Orthorhombic VWMo2Si8 from first principles

The starting structure is that of WSi2 (I4/mmm), with 1/2 of the W replaced by Mo and 1/4 of the W replaced by V in one ordered arrangement.

Structure relaxed by r2SCAN in our DFT code. Also run on that structure: the hybrid HISS+SOC (our DFT code). Relaxed separately: PBEsol (our DFT code) and the machine-learned potential PET-OMat-S.

Computing times, on virtual CPUs of a shared AMD EPYC server
Method | k-points | One run
r2SCAN (our DFT code) | 8×8×4 | 88 s on 1 CPU
r2SCAN (VASP) | 8×8×4 | not given
PBEsol (our DFT code) | 8×8×4 | 61 s on 1 CPU
MGGAC (VASP) | 8×8×4 | not given
r2SCAN+rVV10+SOC (our DFT code) | 8×8×4 | 1.8 min on 2 CPUs
HSE06 (our DFT code) | 8×8×4 | 85 s on 6 CPUs
HISS+SOC (our DFT code) | 8×8×4 | 9.8 min on 16 CPUs
PET-OMat-S | n/a | under 1 s on 1 CPU
PBEsol+DMFT (w2dynamics) | 8×8×4 | not given
One run is the wall time to compute the 12-atom cell from scratch, at fixed geometry with those k-points, plus any analysis of its bands, orbitals and charges, which differs between methods. DMFT's k-points and times are for primitive cells, which can have fewer atoms, and one run covers its bands and all the iterations of its loop.

HISS+SOC tends to make a metal's bands too wide and its moments too large, so a GGA is often nearer to measurement. HISS is a doubly range-separated hybrid on PBE, with exact exchange only at middle range. The density of states is a broadened average over interpolated bands, and can be 20% or more from the value at the Fermi level itself.

Property | r2SCAN | PBEsol | HISS+SOC | PET-OMat-S
Formation energy (eV/atom) | −0.412 | −0.547 | n/a | −0.436
Volume per atom (Å³) | 13.19 | 13.12 | n/a | 13.45
Bulk modulus (GPa) | n/a | 214 | n/a | 198
Density of states within 0.4 eV of E_F (states/eV per atom) | 0.25 | 0.27 | 0.20 | n/a
Shear modulus (GPa) | n/a | 167 | n/a | 152
Debye temperature from elasticity (K) | n/a | 687 | n/a | 658

It has no band gap in r2SCAN, and the states at the Fermi level are mainly V d and Mo d. It has none in HSE06 or HISS+SOC either. Dynamical mean-field theory (PBEsol+DMFT in w2dynamics; U = 3.2 eV and J = 0.53 eV on Mo d; U = 4.9 eV and J = 0.64 eV on V d) describes the paramagnet at 600 K. Such results depend on U and J. The paramagnet is a Fermi liquid. It has a mass enhancement of 1.2 and no large unscreened d moment.

At 0 K, PBEsol finds no imaginary vibration at the zone centre.

data_VWMo2Si8
_symmetry_space_group_name_H-M 'Cmm2'
_symmetry_Int_Tables_number 35
_cell_length_a 4.508
_cell_length_b 7.802
_cell_length_c 9.001
_cell_angle_alpha 90
_cell_angle_beta 90
_cell_angle_gamma 90
loop_
_atom_site_label
_atom_site_fract_x
_atom_site_fract_y
_atom_site_fract_z
Si1 0 0.3334 0.0006
Si2 0 0.1643 0.7541
Si3 0 0.3335 0.4995
Si4 0 0.164 0.2458
V1 0 0 0
Mo1 0 0 0.4999
Mo2 0 0.5 0.2502
W1 0 0.5 0.7501